FeTaSe4 (Cmmm)

FeTaSe4 was modelled from CrTaSe4 (Cmmm; itself made from NbO2 by substitution) by replacing Cr by Fe.

The geometry is from PBE (GPAW, 550 eV cutoff) under symmetry constraints. Single-point runs followed with r2SCAN+rVV10 (VASP). Values from the machine-learned potential PET-OMat-S follow a separate relaxation.

Computing times, on virtual CPUs of a shared server
Method | k-points | One run
PBE (GPAW) | 6×6×11 | 2.9 min on 6 CPUs
r2SCAN+rVV10 (VASP) | 6×6×11 | not given
PET-OMat-S | n/a | under 1 s on 1 CPU
One run is the wall time to compute the 6-atom cell from scratch, at fixed geometry with those k-points, plus any analysis of its bands, orbitals and charges, which differs between methods.

A machine-learned potential finds that this structure, once disturbed, distorts and gains at least 40 meV per atom. The density of states is a broadened average over interpolated bands, and can be 20% or more from the value at the Fermi level itself. Bulk FeTaSe4 was computed with parallel spins. At its relaxed geometry under PBE, one antiparallel start ends about 65 meV per magnetic atom lower, so the moment, gap and stability given are not the ground state's.

Property | PBE | PET-OMat-S | r2SCAN+rVV10
Formation energy (eV/atom) | −0.355 | −0.359 | n/a
Spin moment per atom (μB) | 0.28 | n/a | 0.58
Volume per atom (Å³) | 21.44 | 21.31 | n/a
Density of states at E_F (states/eV per atom) | 0.76 | n/a | 0.74

It has no band gap in PBE, and the states at the Fermi level are mainly Fe d and Se p.

At 0 K, PET-OMat-S finds it unstable against strain.

Orthorhombic, Cmmm (No. 65), with a = 8.341 Å, b = 8.646 Å, c = 3.567 Å
Fe 2a (0, 0, 0)
Se 4i (0, 0.289, 0), 4h (0.188, 0, 1/2)
Ta 2c (0, 1/2, 1/2)